Relaxed structures: CsRbPtCl3Br3

In CsRbPtCl3Br3, every Rb atom was replaced by K or Tl. Each began in the structure of CsRbPtCl3Br3, and the atoms and the lattice relaxed within its symmetry.

CsKPtCl3Br3 (R3m), held on the lattice of CsRbPtCl3Br3, relaxed in PBE:
{"group": "R3m", "cell": {"a": 7.541, "c": 18.614}, "sites": [["Br", "9b", 0.0227, 0.5114, 0.7406], ["Cl", "9b", 0.186, 0.3721, 0.5886], ["Cs", "3a", 0, 0, 0.2476], ["K", "3a", 0, 0, 0.7687], ["Pt", "3a", 0, 0, 0.9961]]}
